Relaxed structures: Ba2BiSbO6

In Ba2BiSbO6, every Ba atom was replaced by Ca or Sr. Each began in the structure of Ba2BiSbO6, and the atoms and the lattice relaxed within its symmetry.

Ba2BiSbO6 (C2/m), relaxed in PBEsol (VASP):
{"group": "C2/m", "cell": {"a": 10.412, "b": 6.014, "c": 6.085, "beta": 125.26}, "sites": [["Ba", "4i", 0.2484, 0.5, 0.2434], ["Bi", "2d", 0, 0.5, 0.5], ["O", "4i", 0.2314, 0, 0.2975], ["O", "8j", 0.0362, 0.2351, 0.8064], ["Sb", "2a", 0, 0, 0]]}

Ba2BiSbO6 (C2/m), relaxed in LAK (VASP):
{"group": "C2/m", "cell": {"a": 10.547, "b": 6.087, "c": 6.136, "beta": 125.33}, "sites": [["Ba", "4i", 0.249, 0.5, 0.2466], ["Bi", "2d", 0, 0.5, 0.5], ["O", "4i", 0.2299, 0, 0.283], ["O", "8j", 0.0281, 0.2323, 0.7993], ["Sb", "2a", 0, 0, 0]]}

Ca2BiSbO6 (C2/m), unstable to distortion according to a learned potential, relaxed in LAK (VASP):
{"group": "C2/m", "cell": {"a": 9.982, "b": 5.88, "c": 5.8, "beta": 123.46}, "sites": [["Bi", "2d", 0, 0.5, 0.5], ["Ca", "4i", 0.2471, 0.5, 0.2148], ["O", "4i", 0.2207, 0, 0.3546], ["O", "8j", 0.0763, 0.2358, 0.8514], ["Sb", "2a", 0, 0, 0]]}

Sr2BiSbO6 (C2/m), unstable to distortion according to a learned potential, relaxed in LAK (VASP):
{"group": "C2/m", "cell": {"a": 10.222, "b": 5.949, "c": 6.013, "beta": 124.45}, "sites": [["Bi", "2d", 0, 0.5, 0.5], ["O", "4i", 0.2259, 0, 0.3256], ["O", "8j", 0.0575, 0.2351, 0.8316], ["Sb", "2a", 0, 0, 0], ["Sr", "4i", 0.246, 0.5, 0.2297]]}

Ca2BiSbO6 (C2/m), held on the lattice of Ba2BiSbO6, relaxed in PBEsol (VASP):
{"group": "C2/m", "cell": {"a": 10.412, "b": 6.014, "c": 6.085, "beta": 125.26}, "sites": [["Bi", "2d", 0, 0.5, 0.5], ["Ca", "4i", 0.2481, 0.5, 0.208], ["O", "4i", 0.2225, 0, 0.3523], ["O", "8j", 0.0746, 0.2357, 0.8511], ["Sb", "2a", 0, 0, 0]]}

Ca2BiSbO6 (C2/m), held on the lattice of Ba2BiSbO6, relaxed in LAK (VASP):
{"group": "C2/m", "cell": {"a": 10.545, "b": 6.086, "c": 6.137, "beta": 125.32}, "sites": [["Bi", "2d", 0, 0.5, 0.5], ["Ca", "4i", 0.2486, 0.5, 0.2086], ["O", "4i", 0.219, 0, 0.3501], ["O", "8j", 0.0744, 0.2334, 0.8535], ["Sb", "2a", 0, 0, 0]]}
